Relaxed structures: Hg4Se3Te

Biaxial strain was applied to Hg4Se3Te in the (0001) plane. Positive strain is tensile. Indices refer to the conventional cell of the ordered crystal (R3m). On the cubic axes of the simpler crystal in which Se and Te aren't told apart, (0001) is of the type {111}. The atoms and the rest of the lattice relaxed, so that the only stress is the imposed one.

Hg4Se3Te (R3m), relaxed in OFR2 (VASP):
{"group": "R3m", "cell": {"a": 4.418, "c": 43.281}, "sites": [["Hg", "3a", 0, 0, 0.0001], ["Hg", "3a", 0, 0, 0.253], ["Hg", "3a", 0, 0, 0.5054], ["Hg", "3a", 0, 0, 0.7573], ["Se", "3a", 0, 0, 0.1913], ["Se", "3a", 0, 0, 0.4437], ["Se", "3a", 0, 0, 0.939], ["Te", "3a", 0, 0, 0.6922]]}

Hg4Se3Te (R3m), -2% biaxial strain in the (0001) plane, relaxed in r2SCAN (VASP):
{"group": "R3m", "cell": {"a": 4.36, "c": 44.362}, "sites": [["Hg", "3a", 0, 0, 0.0006], ["Hg", "3a", 0, 0, 0.2434], ["Hg", "3a", 0, 0, 0.4954], ["Hg", "3a", 0, 0, 0.7478], ["Se", "3a", 0, 0, 0.0602], ["Se", "3a", 0, 0, 0.5556], ["Se", "3a", 0, 0, 0.8079], ["Te", "3a", 0, 0, 0.307]]}

Hg4Se3Te (R3m), -2% biaxial strain in the (0001) plane, relaxed in PBEsol (VASP):
{"group": "R3m", "cell": {"a": 4.325, "c": 44.027}, "sites": [["Hg", "3a", 0, 0, 0.2522], ["Hg", "3a", 0, 0, 0.5046], ["Hg", "3a", 0, 0, 0.7567], ["Hg", "3a", 0, 0, 0.9993], ["Se", "3a", 0, 0, 0.1921], ["Se", "3a", 0, 0, 0.4443], ["Se", "3a", 0, 0, 0.9398], ["Te", "3a", 0, 0, 0.693]]}

Hg4Se3Te (R3m), -2% biaxial strain in the (0001) plane, relaxed in OFR2 (VASP):
{"group": "R3m", "cell": {"a": 4.33, "c": 44.123}, "sites": [["Hg", "3a", 0, 0, 0.2522], ["Hg", "3a", 0, 0, 0.5046], ["Hg", "3a", 0, 0, 0.7565], ["Hg", "3a", 0, 0, 0.9993], ["Se", "3a", 0, 0, 0.1921], ["Se", "3a", 0, 0, 0.4444], ["Se", "3a", 0, 0, 0.9398], ["Te", "3a", 0, 0, 0.6931]]}

Hg4Se3Te (R3m), -1% biaxial strain in the (0001) plane, relaxed in r2SCAN (VASP):
{"group": "R3m", "cell": {"a": 4.405, "c": 43.965}, "sites": [["Hg", "3a", 0, 0, 0.2526], ["Hg", "3a", 0, 0, 0.505], ["Hg", "3a", 0, 0, 0.757], ["Hg", "3a", 0, 0, 0.9997], ["Se", "3a", 0, 0, 0.1917], ["Se", "3a", 0, 0, 0.4441], ["Se", "3a", 0, 0, 0.9394], ["Te", "3a", 0, 0, 0.6925]]}

Hg4Se3Te (R3m), -1% biaxial strain in the (0001) plane, relaxed in PBEsol (VASP):
{"group": "R3m", "cell": {"a": 4.369, "c": 43.63}, "sites": [["Hg", "3a", 0, 0, 0.0003], ["Hg", "3a", 0, 0, 0.243], ["Hg", "3a", 0, 0, 0.495], ["Hg", "3a", 0, 0, 0.7474], ["Se", "3a", 0, 0, 0.0606], ["Se", "3a", 0, 0, 0.556], ["Se", "3a", 0, 0, 0.8083], ["Te", "3a", 0, 0, 0.3074]]}

Hg4Se3Te (R3m), -1% biaxial strain in the (0001) plane, relaxed in OFR2 (VASP):
{"group": "R3m", "cell": {"a": 4.374, "c": 43.69}, "sites": [["Hg", "3a", 0, 0, 0.2526], ["Hg", "3a", 0, 0, 0.505], ["Hg", "3a", 0, 0, 0.7569], ["Hg", "3a", 0, 0, 0.9997], ["Se", "3a", 0, 0, 0.1917], ["Se", "3a", 0, 0, 0.444], ["Se", "3a", 0, 0, 0.9394], ["Te", "3a", 0, 0, 0.6926]]}

Hg4Se3Te (R3m), +1% biaxial strain in the (0001) plane, relaxed in r2SCAN (VASP):
{"group": "R3m", "cell": {"a": 4.494, "c": 43.206}, "sites": [["Hg", "3a", 0, 0, 0.2423], ["Hg", "3a", 0, 0, 0.4943], ["Hg", "3a", 0, 0, 0.7468], ["Hg", "3a", 0, 0, 0.9995], ["Se", "3a", 0, 0, 0.0613], ["Se", "3a", 0, 0, 0.5566], ["Se", "3a", 0, 0, 0.809], ["Te", "3a", 0, 0, 0.3082]]}

Hg4Se3Te (R3m), +1% biaxial strain in the (0001) plane, relaxed in PBEsol (VASP):
{"group": "R3m", "cell": {"a": 4.457, "c": 42.864}, "sites": [["Hg", "3a", 0, 0, 0.2424], ["Hg", "3a", 0, 0, 0.4943], ["Hg", "3a", 0, 0, 0.7467], ["Hg", "3a", 0, 0, 0.9995], ["Se", "3a", 0, 0, 0.0613], ["Se", "3a", 0, 0, 0.5567], ["Se", "3a", 0, 0, 0.809], ["Te", "3a", 0, 0, 0.3082]]}

Hg4Se3Te (R3m), +1% biaxial strain in the (0001) plane, relaxed in OFR2 (VASP):
{"group": "R3m", "cell": {"a": 4.462, "c": 42.889}, "sites": [["Hg", "3a", 0, 0, 0.0005], ["Hg", "3a", 0, 0, 0.2533], ["Hg", "3a", 0, 0, 0.5058], ["Hg", "3a", 0, 0, 0.7577], ["Se", "3a", 0, 0, 0.191], ["Se", "3a", 0, 0, 0.4433], ["Se", "3a", 0, 0, 0.9386], ["Te", "3a", 0, 0, 0.6918]]}

Hg4Se3Te (R3m), +2% biaxial strain in the (0001) plane, relaxed in r2SCAN (VASP):
{"group": "R3m", "cell": {"a": 4.538, "c": 42.836}, "sites": [["Hg", "3a", 0, 0, 0.0009], ["Hg", "3a", 0, 0, 0.2535], ["Hg", "3a", 0, 0, 0.506], ["Hg", "3a", 0, 0, 0.7579], ["Se", "3a", 0, 0, 0.1907], ["Se", "3a", 0, 0, 0.4431], ["Se", "3a", 0, 0, 0.9384], ["Te", "3a", 0, 0, 0.6914]]}

Hg4Se3Te (R3m), +2% biaxial strain in the (0001) plane, relaxed in PBEsol (VASP):
{"group": "R3m", "cell": {"a": 4.502, "c": 42.511}, "sites": [["Hg", "3a", 0, 0, 0.2421], ["Hg", "3a", 0, 0, 0.494], ["Hg", "3a", 0, 0, 0.7464], ["Hg", "3a", 0, 0, 0.9991], ["Se", "3a", 0, 0, 0.0616], ["Se", "3a", 0, 0, 0.557], ["Se", "3a", 0, 0, 0.8093], ["Te", "3a", 0, 0, 0.3085]]}

Hg4Se3Te (R3m), +2% biaxial strain in the (0001) plane, relaxed in OFR2 (VASP):
{"group": "R3m", "cell": {"a": 4.506, "c": 42.505}, "sites": [["Hg", "3a", 0, 0, 0.0008], ["Hg", "3a", 0, 0, 0.2536], ["Hg", "3a", 0, 0, 0.5061], ["Hg", "3a", 0, 0, 0.758], ["Se", "3a", 0, 0, 0.1906], ["Se", "3a", 0, 0, 0.443], ["Se", "3a", 0, 0, 0.9383], ["Te", "3a", 0, 0, 0.6915]]}

Hg4Se3Te (R3m), +2% biaxial strain in the (0001) plane, other dimensions held, relaxed in r2SCAN (VASP):
{"group": "R3m", "cell": {"a": 4.538, "c": 43.579}, "sites": [["Hg", "3a", 0, 0, 0.0006], ["Hg", "3a", 0, 0, 0.2532], ["Hg", "3a", 0, 0, 0.5056], ["Hg", "3a", 0, 0, 0.7576], ["Se", "3a", 0, 0, 0.1911], ["Se", "3a", 0, 0, 0.4434], ["Se", "3a", 0, 0, 0.9388], ["Te", "3a", 0, 0, 0.6917]]}

Hg4Se3Te (R3m), +2% biaxial strain in the (0001) plane, other dimensions held, relaxed in PBEsol (VASP):
{"group": "R3m", "cell": {"a": 4.502, "c": 43.235}, "sites": [["Hg", "3a", 0, 0, 0.2425], ["Hg", "3a", 0, 0, 0.4944], ["Hg", "3a", 0, 0, 0.7467], ["Hg", "3a", 0, 0, 0.9994], ["Se", "3a", 0, 0, 0.0611], ["Se", "3a", 0, 0, 0.5567], ["Se", "3a", 0, 0, 0.8089], ["Te", "3a", 0, 0, 0.3083]]}

Hg4Se3Te (R3m), +2% biaxial strain in the (0001) plane, other dimensions held, relaxed in OFR2 (VASP):
{"group": "R3m", "cell": {"a": 4.506, "c": 43.278}, "sites": [["Hg", "3a", 0, 0, 0.0006], ["Hg", "3a", 0, 0, 0.2533], ["Hg", "3a", 0, 0, 0.5057], ["Hg", "3a", 0, 0, 0.7576], ["Se", "3a", 0, 0, 0.191], ["Se", "3a", 0, 0, 0.4434], ["Se", "3a", 0, 0, 0.9388], ["Te", "3a", 0, 0, 0.6917]]}
